Relaxed structures: Pt12Pd3Ga

One point defect at a time was put into Pt12Pd3Ga: Pt vacancy (site 2 of 5); Pd-on-Pt antisite (site 3 of 5). The perfect cell has 32 atoms. Its lattice was held, and the atoms relaxed.

A neutral Pt vacancy (site 2 of 5) in Pt12Pd3Ga (P4/mmm), 32-atom cell, relaxed in r2SCAN:
{"group": "I4/mmm", "cell": {"a": 5.553, "c": 31.337}, "sites": [["Ga", "4c", 0, 0.5, 0], ["Pd", "4d", 0, 0.5, 0.25], ["Pd", "8g", 0, 0.5, 0.1223], ["Pt", "2b", 0, 0, 0.5], ["Pt", "4e", 0, 0, 0.1218], ["Pt", "4e", 0, 0, 0.249], ["Pt", "4e", 0, 0, 0.3756], ["Pt", "16m", 0.2455, 0.2455, 0.058], ["Pt", "16m", 0.25, 0.25, 0.1866]]}

A neutral Pt vacancy (site 2 of 5) in Pt12Pd3Ga (P4/mmm), 32-atom cell, relaxed in PBEsol:
{"group": "I4/mmm", "cell": {"a": 5.521, "c": 31.16}, "sites": [["Ga", "4c", 0, 0.5, 0], ["Pd", "4d", 0, 0.5, 0.25], ["Pd", "8g", 0, 0.5, 0.1227], ["Pt", "2b", 0, 0, 0.5], ["Pt", "4e", 0, 0, 0.1222], ["Pt", "4e", 0, 0, 0.2492], ["Pt", "4e", 0, 0, 0.3757], ["Pt", "16m", 0.2459, 0.2459, 0.0585], ["Pt", "16m", 0.25, 0.25, 0.3133]]}

A neutral Pd-on-Pt antisite (site 3 of 5) in Pt12Pd3Ga (P4/mmm), 32-atom cell, relaxed in r2SCAN:
{"group": "I4mm", "cell": {"a": 5.553, "c": 31.337}, "sites": [["Ga", "4b", 0, 0.5, 0.2501], ["Pd", "2a", 0, 0, 0.874], ["Pd", "4b", 0, 0.5, 0.1256], ["Pd", "4b", 0, 0.5, 0.3744], ["Pd", "4b", 0, 0.5, 0.4998], ["Pt", "2a", 0, 0, 0.1258], ["Pt", "2a", 0, 0, 0.2498], ["Pt", "2a", 0, 0, 0.374], ["Pt", "2a", 0, 0, 0.5005], ["Pt", "2a", 0, 0, 0.6261], ["Pt", "2a", 0, 0, 0.7503], ["Pt", "2a", 0, 0, 0.9996], ["Pt", "8c", 0.2497, 0.2497, 0.4373], ["Pt", "8c", 0.2498, 0.2498, 0.3108], ["Pt", "8c", 0.2498, 0.2498, 0.0626], ["Pt", "8c", 0.2499, 0.2499, 0.6893]]}

A neutral Pd-on-Pt antisite (site 3 of 5) in Pt12Pd3Ga (P4/mmm), 32-atom cell, relaxed in PBEsol:
{"group": "I4mm", "cell": {"a": 5.521, "c": 31.16}, "sites": [["Ga", "4b", 0, 0.5, 0.2501], ["Pd", "2a", 0, 0, 0.8742], ["Pd", "4b", 0, 0.5, 0.1254], ["Pd", "4b", 0, 0.5, 0.3747], ["Pd", "4b", 0, 0.5, 0.4998], ["Pt", "2a", 0, 0, 0.1257], ["Pt", "2a", 0, 0, 0.2499], ["Pt", "2a", 0, 0, 0.3742], ["Pt", "2a", 0, 0, 0.5003], ["Pt", "2a", 0, 0, 0.6259], ["Pt", "2a", 0, 0, 0.7503], ["Pt", "2a", 0, 0, 0.9996], ["Pt", "8c", 0.2498, 0.2498, 0.4373], ["Pt", "8c", 0.2499, 0.2499, 0.0626], ["Pt", "8c", 0.2499, 0.2499, 0.3112], ["Pt", "8c", 0.2499, 0.2499, 0.689]]}
